Computed properties of YSc3InN5 (Cmmm)

YSc3InN5 was built from YSc3InN5 (I4mm; itself made from ScN by substitution) by rearranging the Y and In atoms into a pattern of space group Cmmm.

Method
Structure relaxed by PBEsol in the program VASP. Also run on that structure: r2SCAN+rVV10 (VASP). Relaxed separately: the machine-learned potential PET-OMat-S.

Computing times, on virtual CPUs of a shared server
Method | k-points | One run
PBEsol (VASP) | 5×5×5 | 2.9 min on 4 CPUs
r2SCAN+rVV10 (VASP) | 5×5×5 | 5.6 min on 8 CPUs
PET-OMat-S | n/a | under 1 s on 1 CPU
One run is the wall time to compute the 20-atom cell from scratch, at fixed geometry with those k-points, plus any analysis of its bands, orbitals and charges, which differs between methods.

Properties
Method | Band gap (eV) | Formation energy (eV/atom) | Volume per atom (Å³) | Bulk modulus (GPa)
PBEsol | 0.28 | −1.530 | 12.17 | n/a
PET-OMat-S | n/a | −1.420 | 12.56 | 174
r2SCAN+rVV10 | 0.67 | n/a | n/a | n/a

The PBEsol gap is so narrow that the bands may be crossed or inverted.

Stability
At 0 K, PET-OMat-S finds no imaginary vibration in a supercell of 80 atoms. In PBEsol another ordering, of space group I4mm, lies 6 meV/atom lower.

Structure
The crystal is orthorhombic (Cmmm). Its primitive cell in fractional coordinates:
a, b, c = 4.601, 4.601, 11.731 Å; α, β, γ = 101.31°, 90°, 90°
N 0 0.8993 0.7987
N 0.5 0.3992 0.7984
N 0.5 0.7966 0.5933
N 0 0.2962 0.5925
N 0 0.7038 0.4075
N 0.5 0.2034 0.4067
N 0.5 0.6008 0.2016
N 0 0.1007 0.2013
N 0 0.5 0
N 0.5 0 0
Sc 0.5 0.5 0
Sc 0 0 0
Sc 0 0.7978 0.5955
Sc 0.5 0.2982 0.5964
Sc 0.5 0.7018 0.4036
Sc 0 0.2022 0.4045
Y 0.5 0.8988 0.7976
Y 0.5 0.1012 0.2024
In 0 0.3988 0.7975
In 0 0.6012 0.2025